Relaxed structures: Co5PdNi6

Films of Co5PdNi6 with (010) faces were cut to different thicknesses. Each has the bulk's composition, and bare surfaces. Indices refer to the conventional cell of the ordered crystal (Cmmm). On the tetragonal axes of the simpler crystal in which Co and Pd aren't told apart, (010) is of the type {110}. The in-plane lattice was held at the bulk's, and all atoms relaxed.

Co5PdNi6 (Cmmm), spin-polarized, relaxed in PBEsol:
{"group": "Cmmm", "cell": {"a": 3.479, "b": 10.446, "c": 7.134}, "sites": [["Co", "2a", 0, 0, 0], ["Co", "4i", 0, 0.3335, 0], ["Co", "4j", 0, 0.3234, 0.5], ["Ni", "4l", 0, 0.5, 0.2407], ["Ni", "8n", 0, 0.169, 0.2427], ["Pd", "2d", 0, 0, 0.5]]}

The (010) surface of Co5PdNi6 (Cmmm), 5.2 Å film, spin-polarized, relaxed in r2SCAN:
12
Lattice="7.2379 0 0 0 3.4945 0 0 0 16.6897" pbc="T T F"
Co 3.619 0 6.509
Co 0 0 6.615
Ni 1.74 1.747 6.633
Ni 5.498 1.747 6.633
Ni 1.725 0 8.345
Ni 5.513 0 8.345
Co 0 1.747 8.345
Pd 3.619 1.747 8.345
Co 0 0 10.075
Ni 1.74 1.747 10.057
Ni 5.498 1.747 10.057
Co 3.619 0 10.181

The (010) surface of Co5PdNi6 (Cmmm), 5.2 Å film, spin-polarized, relaxed in PBEsol:
12
Lattice="7.1343 0 0 0 3.4792 0 0 0 16.6897" pbc="T T F"
Co 3.567 0 6.528
Co 0 0 6.649
Ni 1.733 1.74 6.634
Ni 5.401 1.74 6.634
Ni 1.719 0 8.345
Ni 5.415 0 8.345
Co 0 1.74 8.345
Pd 3.567 1.74 8.345
Co 0 0 10.041
Ni 1.733 1.74 10.056
Ni 5.401 1.74 10.056
Co 3.567 0 10.161

The (010) surface of Co5PdNi6 (Cmmm), 10.4 Å film, spin-polarized, relaxed in r2SCAN:
24
Lattice="7.2379 0 0 0 3.4945 0 0 0 21.9128" pbc="T T F"
Co 3.619 0 6.474
Co 0 0 6.631
Ni 1.732 1.747 6.636
Ni 5.506 1.747 6.636
Ni 1.738 0 8.337
Ni 5.5 0 8.337
Co 0 1.747 8.347
Pd 3.619 1.747 8.29
Co 0 0 10.089
Ni 1.773 1.747 10.109
Ni 5.465 1.747 10.109
Co 3.619 0 10.182
Co 3.619 1.747 11.731
Ni 1.773 0 11.804
Ni 5.465 0 11.804
Co 0 1.747 11.824
Co 0 0 13.565
Pd 3.619 0 13.623
Ni 1.738 1.747 13.576
Ni 5.5 1.747 13.576
Ni 1.732 0 15.277
Ni 5.506 0 15.277
Co 0 1.747 15.282
Co 3.619 1.747 15.439

The (010) surface of Co5PdNi6 (Cmmm), 10.4 Å film, spin-polarized, relaxed in PBEsol:
24
Lattice="7.1343 0 0 0 3.4792 0 0 0 21.9128" pbc="T T F"
Co 3.567 0 6.526
Ni 1.737 1.74 6.638
Ni 5.397 1.74 6.638
Co 0 0 6.662
Ni 1.72 0 8.334
Ni 5.414 0 8.334
Co 0 1.74 8.302
Pd 3.567 1.74 8.32
Co 0 0 10.102
Ni 1.738 1.74 10.113
Ni 5.396 1.74 10.113
Co 3.567 0 10.188
Co 3.567 1.74 11.725
Ni 1.738 0 11.8
Ni 5.396 0 11.8
Co 0 1.74 11.811
Co 0 0 13.611
Pd 3.567 0 13.593
Ni 1.72 1.74 13.579
Ni 5.414 1.74 13.579
Ni 1.737 0 15.275
Ni 5.397 0 15.275
Co 0 1.74 15.251
Co 3.567 1.74 15.386

The (010) surface of Co5PdNi6 (Cmmm), 15.7 Å film, spin-polarized, relaxed in r2SCAN:
36
Lattice="7.2379 0 0 0 3.4945 0 0 0 27.1359" pbc="T T F"
Co 3.619 0 6.479
Co 0 0 6.629
Ni 1.73 1.747 6.643
Ni 5.508 1.747 6.643
Ni 1.735 0 8.339
Ni 5.503 0 8.339
Pd 3.619 1.747 8.296
Co 0 1.747 8.363
Co 0 0 10.092
Ni 1.767 1.747 10.113
Ni 5.471 1.747 10.113
Co 3.619 0 10.177
Co 3.619 1.747 11.715
Ni 1.768 0 11.804
Ni 5.47 0 11.804
Co 0 1.747 11.844
Co 0 0 13.568
Pd 3.619 0 13.568
Ni 1.755 1.747 13.568
Ni 5.483 1.747 13.568
Ni 1.768 0 15.332
Ni 5.47 0 15.332
Co 0 1.747 15.292
Co 3.619 1.747 15.421
Co 0 0 17.044
Co 3.619 0 16.959
Ni 1.767 1.747 17.023
Ni 5.471 1.747 17.023
Ni 1.735 0 18.797
Ni 5.503 0 18.797
Co 0 1.747 18.773
Pd 3.619 1.747 18.84
Co 0 0 20.507
Ni 1.73 1.747 20.493
Ni 5.508 1.747 20.493
Co 3.619 0 20.657

The (010) surface of Co5PdNi6 (Cmmm), 15.7 Å film, spin-polarized, relaxed in PBEsol:
36
Lattice="7.1343 0 0 0 3.4792 0 0 0 27.1359" pbc="T T F"
Co 3.567 0 6.526
Ni 1.737 1.74 6.638
Ni 5.397 1.74 6.638
Co 0 0 6.662
Ni 1.721 0 8.333
Ni 5.413 0 8.333
Co 0 1.74 8.306
Pd 3.567 1.74 8.318
Co 0 0 10.095
Ni 1.738 1.74 10.111
Ni 5.396 1.74 10.111
Co 3.567 0 10.19
Co 3.567 1.74 11.725
Ni 1.734 0 11.802
Ni 5.4 0 11.802
Co 0 1.74 11.822
Co 0 0 13.568
Pd 3.567 0 13.568
Ni 1.716 1.74 13.568
Ni 5.418 1.74 13.568
Ni 1.734 0 15.334
Ni 5.4 0 15.334
Co 0 1.74 15.313
Co 3.567 1.74 15.411
Co 3.567 0 16.946
Co 0 0 17.041
Ni 1.738 1.74 17.025
Ni 5.396 1.74 17.025
Ni 1.721 0 18.803
Ni 5.413 0 18.803
Co 0 1.74 18.83
Pd 3.567 1.74 18.818
Co 0 0 20.474
Ni 1.737 1.74 20.498
Ni 5.397 1.74 20.498
Co 3.567 0 20.61
